Computed properties of Sr2Pd2Zn (C2/c)

This crystal was modelled from Sr2Pd2In (C2/c) by replacing In by Zn.

r2SCAN: meta-GGA DFT (our DFT code), gave the structure
PBEsol: plane-wave DFT (our DFT code), relaxed for itself
MACE-MPA-0: machine-learned potential, relaxed for itself

Computing times, on virtual CPUs of a shared Intel Xeon (Granite Rapids) server
Method | k-points | One run
r2SCAN (our DFT code) | 6×6×4 | 2.8 min on 1 CPU
r2SCAN (VASP) | 6×6×4 | not given
PBEsol (our DFT code) | 6×6×4 | 41 s on 1 CPU
r2SCAN (our DFT code, second run) | 6×6×4 | 2.2 min on 1 CPU
MACE-MPA-0 | n/a | under 1 s on 1 CPU
One run is the wall time to compute the 10-atom cell from scratch, at fixed geometry with those k-points, plus any analysis of its bands, orbitals and charges, which differs between methods.

The density of states is a broadened average over interpolated bands, and can be 20% or more from the value at the Fermi level itself.

The crystal is monoclinic (C2/c). Its primitive cell in fractional coordinates:
a, b, c = 5.885, 5.885, 8.162 Å; α, β, γ = 101.04°, 101.04°, 60.56°
Sr 0.515 0.7852 0.6492
Sr 0.2148 0.485 0.8508
Sr 0.485 0.2148 0.3508
Sr 0.7852 0.515 0.1492
Pd 0.7418 0.003 0.9949
Pd 0.997 0.2582 0.5051
Pd 0.2582 0.997 0.0051
Pd 0.003 0.7418 0.4949
Zn 0.887 0.113 0.75
Zn 0.113 0.887 0.25

At 0 K, MACE-MPA-0 finds no imaginary vibration in a supercell of 80 atoms.

Property | Method and value
Formation energy (eV/atom) | r2SCAN gives −0.613, PBEsol gives −0.567, MACE-MPA-0 gives −0.610
Volume per atom (Å³) | r2SCAN gives 24.00, PBEsol gives 23.24, MACE-MPA-0 gives 24.70
Bulk modulus (GPa) | MACE-MPA-0 gives 43
Density of states at E_F (states/eV per atom) | r2SCAN gives 0.42, PBEsol gives 0.43

It has no band gap in r2SCAN.